K2InGaS4 (I-4)

This crystal was built from Ag2InGaS4 (I-4) by replacing Ag by K.

Method
r2SCAN: meta-GGA DFT (our DFT code), gave the structure
HSE06: hybrid DFT (our DFT code), relaxed for itself
PBEsol: plane-wave DFT (our DFT code), relaxed for itself

Computing times, on virtual CPUs of a shared AMD EPYC server
Method | k-points | One run
r2SCAN (our DFT code) | 6×6×6 | 79 s on 1 CPU
r2SCAN (VASP) | 6×6×6 | not given
PBEsol (our DFT code) | 6×6×6 | 66 s on 1 CPU
SCAN (GPAW) | 6×6×6 | not given
HLE17 (VASP) | 6×6×6 | not given
SCAN0 (VASP) | 3×3×3 | not given
HSE06 (our DFT code) | 3×3×3 | 71 s on 1 CPU
One run is the wall time to compute the 8-atom cell from scratch, at fixed geometry with those k-points, plus any analysis of its bands, orbitals and charges, which differs between methods. Semilocal runs correct the energies, forces and stresses of HSE06 (our DFT code) for a coarse k-mesh, and a single run's time leaves them out.

The cell's proportions changed by 56% as it relaxed. The formation energy's elemental references include the S8 molecule. The HSE06 k-mesh is coarse, which can put its gap about 0.1 eV off.

Structure
The crystal is tetragonal (I-4). Its primitive cell in fractional coordinates:
a, b, c = 6.613, 6.613, 6.613 Å; α, β, γ = 115.37°, 115.37°, 98.23°
S 0.4634 0.8935 0.1004
S 0.1065 0.2069 0.5699
S 0.7931 0.363 0.8996
S 0.637 0.5366 0.4301
Ga 0.75 0.25 0.5
K 0 0 0
K 0.25 0.75 0.5
In 0.5 0.5 0

Properties
Property | r2SCAN | HSE06 | PBEsol
Band gap (eV) | 2.74 | 3.32 | 2.18
Formation energy (eV/atom) | −1.178 | −1.088 | −0.983
Volume per atom (Å³) | 27.05 | 27.60 | 26.54
Mean static permittivity | n/a | n/a | 10.5
Harmonic-mean electron mass (m_e) | 0.370 | 0.348 | 0.331
Harmonic-mean hole mass (m_e) | 0.82 | 0.85 | 0.74

In r2SCAN the gap is direct; the valence edge is mainly S p. HLE17 in the program VASP disagrees on the harmonic-mean electron mass, giving 0.565 m_e. SCAN0 typically makes a semiconductor's gap 0.7 eV too wide. The hybrid SCAN0 in the program VASP disagrees on the band gap, giving 4.20 eV.

Stability
At 0 K, r2SCAN finds no imaginary vibration at the zone centre, though PBEsol finds it unstable against strain.